Orthorhombic CaB4O7 from first principles

This crystal was derived from ZnB4O7 (Cmcm) by replacing Zn by Ca.

VASP relaxed the cell in PBEsol, with PBE PAW potentials (B, O, Ca_sv), a 520 eV cutoff, Gaussian smearing of 0.02 eV. That geometry also served for the hybrid HSE06 (Quantum ESPRESSO). A copy was also relaxed with the machine-learned potential SevenNet-0 and r2SCAN (VASP).

Computing times, on virtual CPUs of a shared Intel Xeon server
Method | k-points | One run
PBEsol (VASP) | 4×4×4 | not given
r2SCAN (VASP) | 4×4×4 | not given
HSE06 (Quantum ESPRESSO) | 2×2×2 | 5.2 min on 16 CPUs
HSE06+BSE (VASP) | 3×3×4 | not given
SevenNet-0 | n/a | 1 s on 1 CPU
One run is the wall time to compute the 24-atom cell from scratch, at fixed geometry with those k-points, plus any analysis of its bands, orbitals and charges, which differs between methods. The time of a method with +BSE in its name includes its semilocal bands and screening, but not the run whose gap it borrows.

Orthorhombic, Cmcm (No. 63), with a = 11.026 Å, b = 6.905 Å, c = 5.205 Å
B 8e (0.2853, 0, 0), 8g (0.3779, 0.280, 1/4)
O 4c (0, 0.128, 3/4), 8g (0.2073, 0.028, 3/4), 16h (0.3587, 0.171, 0.024)
Ca 4c (0, 0.204, 1/4)

Ca has 5 O at 2.28 to 2.30 Å; B has 4 O at 1.42 to 1.62 Å.

Property | Method and value
Band gap (eV) | PBEsol gives 6.63, HSE06 gives 8.61, r2SCAN gives 7.35
Formation energy (eV/atom) | PBEsol gives −2.687, SevenNet-0 gives −2.605
Volume per atom (Å³) | PBEsol gives 8.26, SevenNet-0 gives 8.46, r2SCAN gives 8.29
Mean static permittivity | PBEsol gives 8.2
Bulk modulus (GPa) | PBEsol gives 192, SevenNet-0 gives 178, r2SCAN gives 197
Harmonic-mean electron mass (m_e) | PBEsol gives 0.729
Harmonic-mean hole mass (m_e) | PBEsol gives 2.72
Mean electronic permittivity | PBEsol gives 3.17
Shear modulus (GPa) | PBEsol gives 113, SevenNet-0 gives 96, r2SCAN gives 116
Debye temperature from elasticity (K) | PBEsol gives 959, SevenNet-0 gives 890, r2SCAN gives 975

In PBEsol the gap is indirect; the valence edge is mainly O p; the conduction edge is mainly O s and Ca d. Excitons were added by the Bethe-Salpeter equation (HSE06+BSE, in VASP), on PBEsol bands moved rigidly to the gap of HSE06. In tests, such excitons' binding energies lay up to 35% above those of published calculations. The ions are held still. In a polar crystal their screening weakens the real binding, at times severalfold if it is well under 1 eV. The equation's k-mesh and limited bands can put its refractive index 5% off, or 10% near the absorption edge. HSE06's gap is often 1 to 3 eV too narrow in a wide-gap crystal, and about 1 eV in a thin film, which puts the excitons too low by as much, and an index up to 15% too high. In HSE06+BSE, the lowest direct exciton's binding energy is 1.06 eV and the mean refractive index at 589 nm is 1.78. The binding energy counts from the smallest direct gap, and that exciton is dark or weak.

At 0 K, PBEsol finds no imaginary vibration at the zone centre.